Relaxed structures: Sc4AgAl3

In Sc4AgAl3, one Sc atom in 16 (next to 8 Al) was replaced by Zr or La. All runs used one cell of 32 atoms, in which the atoms and the lattice relaxed.

Sc4AgAl3 (Pmmm), relaxed in r2SCAN:
{"group": "Pmmm", "cell": {"a": 3.398, "b": 4.788, "c": 9.597}, "sites": [["Ag", "1f", 0.5, 0.5, 0], ["Al", "1h", 0.5, 0.5, 0.5], ["Al", "2s", 0.5, 0, 0.2507], ["Sc", "1a", 0, 0, 0], ["Sc", "1c", 0, 0, 0.5], ["Sc", "2r", 0, 0.5, 0.2509]]}

Sc4AgAl3 (Pmmm), relaxed in HSE06:
{"group": "Pmmm", "cell": {"a": 3.395, "b": 4.798, "c": 9.617}, "sites": [["Ag", "1f", 0.5, 0.5, 0], ["Al", "1h", 0.5, 0.5, 0.5], ["Al", "2s", 0.5, 0, 0.2498], ["Sc", "1a", 0, 0, 0], ["Sc", "1c", 0, 0, 0.5], ["Sc", "2r", 0, 0.5, 0.2517]]}

Zr substituting for Sc (next to 8 Al) in Sc4AgAl3 (Pmmm), 1 in 16, relaxed in r2SCAN:
{"group": "Fmmm", "cell": {"a": 9.577, "b": 13.573, "c": 19.219}, "sites": [["Ag", "16k", 0.25, 0.1243, 0.25], ["Al", "16m", 0, 0.1247, 0.3745], ["Al", "16m", 0, 0.1254, 0.1243], ["Al", "16o", 0.2488, 0.1258, 0], ["Sc", "4a", 0, 0, 0], ["Sc", "8c", 0, 0.25, 0.25], ["Sc", "8h", 0, 0.2487, 0.5], ["Sc", "8i", 0, 0, 0.2486], ["Sc", "16j", 0.25, 0.25, 0.1254], ["Sc", "16n", 0.2499, 0, 0.3759], ["Zr", "4b", 0, 0, 0.5]]}

Zr substituting for Sc (next to 8 Al) in Sc4AgAl3 (Pmmm), 1 in 16, relaxed in PBEsol:
{"group": "Fmmm", "cell": {"a": 9.484, "b": 13.499, "c": 19.029}, "sites": [["Ag", "16k", 0.25, 0.1241, 0.25], ["Al", "16m", 0, 0.1248, 0.3745], ["Al", "16m", 0, 0.1254, 0.1244], ["Al", "16o", 0.2487, 0.1258, 0], ["Sc", "4a", 0, 0, 0], ["Sc", "8c", 0, 0.25, 0.25], ["Sc", "8h", 0, 0.2487, 0.5], ["Sc", "8i", 0, 0, 0.2487], ["Sc", "16j", 0.25, 0.25, 0.1254], ["Sc", "16n", 0.25, 0, 0.376], ["Zr", "4b", 0, 0, 0.5]]}

Zr substituting for Sc (next to 8 Al) in Sc4AgAl3 (Pmmm), 1 in 16, relaxed in HSE06:
{"group": "Fmmm", "cell": {"a": 9.606, "b": 13.534, "c": 19.275}, "sites": [["Ag", "16k", 0.25, 0.125, 0.25], ["Al", "16m", 0, 0.1244, 0.3742], ["Al", "16m", 0, 0.1251, 0.125], ["Al", "16o", 0.2493, 0.1253, 0], ["Sc", "4a", 0, 0, 0], ["Sc", "8c", 0, 0.25, 0.25], ["Sc", "8h", 0, 0.249, 0.5], ["Sc", "8i", 0, 0, 0.2486], ["Sc", "16j", 0.25, 0.25, 0.1249], ["Sc", "16n", 0.25, 0, 0.1238], ["Zr", "4b", 0, 0, 0.5]]}

La substituting for Sc (next to 8 Al) in Sc4AgAl3 (Pmmm), 1 in 16, relaxed in r2SCAN:
{"group": "Fmmm", "cell": {"a": 9.643, "b": 13.763, "c": 19.297}, "sites": [["Ag", "16k", 0.25, 0.1226, 0.25], ["Al", "16m", 0, 0.1273, 0.3673], ["Al", "16m", 0, 0.1295, 0.1215], ["Al", "16o", 0.2331, 0.1316, 0], ["La", "4b", 0, 0, 0.5], ["Sc", "4a", 0, 0, 0], ["Sc", "8c", 0, 0.25, 0.25], ["Sc", "8h", 0, 0.239, 0.5], ["Sc", "8i", 0, 0, 0.246], ["Sc", "16j", 0.25, 0.25, 0.125], ["Sc", "16n", 0.2466, 0, 0.1247]]}

La substituting for Sc (next to 8 Al) in Sc4AgAl3 (Pmmm), 1 in 16, relaxed in PBEsol:
{"group": "Fmmm", "cell": {"a": 9.546, "b": 13.685, "c": 19.1}, "sites": [["Ag", "16k", 0.25, 0.1231, 0.25], ["Al", "16m", 0, 0.1271, 0.3676], ["Al", "16m", 0, 0.1292, 0.1217], ["Al", "16o", 0.2338, 0.1309, 0], ["La", "4b", 0, 0, 0.5], ["Sc", "4a", 0, 0, 0], ["Sc", "8c", 0, 0.25, 0.25], ["Sc", "8h", 0, 0.2393, 0.5], ["Sc", "8i", 0, 0, 0.2461], ["Sc", "16j", 0.25, 0.25, 0.1248], ["Sc", "16n", 0.2467, 0, 0.1247]]}

La substituting for Sc (next to 8 Al) in Sc4AgAl3 (Pmmm), 1 in 16, relaxed in HSE06:
{"group": "Fmmm", "cell": {"a": 9.674, "b": 13.722, "c": 19.363}, "sites": [["Ag", "16k", 0.25, 0.1224, 0.25], ["Al", "16m", 0, 0.1281, 0.3678], ["Al", "16m", 0, 0.1291, 0.1227], ["Al", "16o", 0.2354, 0.1308, 0], ["La", "4b", 0, 0, 0.5], ["Sc", "4a", 0, 0, 0], ["Sc", "8c", 0, 0.25, 0.25], ["Sc", "8h", 0, 0.2417, 0.5], ["Sc", "8i", 0, 0, 0.247], ["Sc", "16j", 0.25, 0.25, 0.1241], ["Sc", "16n", 0.2465, 0, 0.1247]]}
